Computed properties of YGaAl2N4 (Pmm2)

This crystal was modelled from YScAl2N4 (Pmm2; itself made from ScN by substitution) by replacing Sc by Ga.

VASP relaxed the cell in PBEsol, with PBE PAW potentials (N, Al, Ga_d, Y_sv), a 520 eV cutoff, Gaussian smearing of 0.02 eV. That geometry also served for r2SCAN (VASP) and revPBE (Quantum ESPRESSO). A copy was also relaxed with the machine-learned potential PET-MAD-S 1.6+D3(BJ).

Computing times, on virtual CPUs of a shared server
Method | k-points | One run
PBEsol (VASP) | 9×6×5 | not given
revPBE (Quantum ESPRESSO) | 9×6×5 | 5.1 min on 1 CPU
r2SCAN (VASP) | 9×6×5 | not given
PET-MAD-S 1.6+D3(BJ) | n/a | under 1 s on 1 CPU
One run is the wall time to compute the 8-atom cell from scratch, at fixed geometry with those k-points, plus any analysis of its bands, orbitals and charges, which differs between methods.

A machine-learned potential finds that this structure, once disturbed, distorts and gains at least 222 meV per atom.

The crystal is orthorhombic (Pmm2). Its primitive cell in POSCAR format:
YGaAl2N4
1.0
3.0515 0 0
0 4.3541 0
0 0 6.2125
N Al Ga Y
4 2 1 1
Direct
0 0.5 0.4542
0 0.5 0.9971
0.5 0 0.2197
0.5 0 0.7865
0 0 0.0108
0.5 0.5 0.2444
0.5 0.5 0.7805
0 0 0.5068

Y has 6 N at 2.20 to 2.35 Å; Al has 6 N at 2.00 to 2.18 Å; Ga has 4 N at 2.03 to 2.18 Å.

Property | Method and value
Band gap (eV) | PBEsol gives 0.23, r2SCAN gives 0.73, revPBE gives 0.40
Formation energy (eV/atom) | PBEsol gives −1.011, PET-MAD-S 1.6+D3(BJ) gives −1.151
Volume per atom (Å³) | PBEsol gives 10.32, PET-MAD-S 1.6+D3(BJ) gives 10.26
Harmonic-mean electron mass (m_e) | r2SCAN gives 0.336

At 0 K, PET-MAD-S 1.6+D3(BJ) finds it unstable, with imaginary vibration at the zone centre (down to 92i cm⁻¹).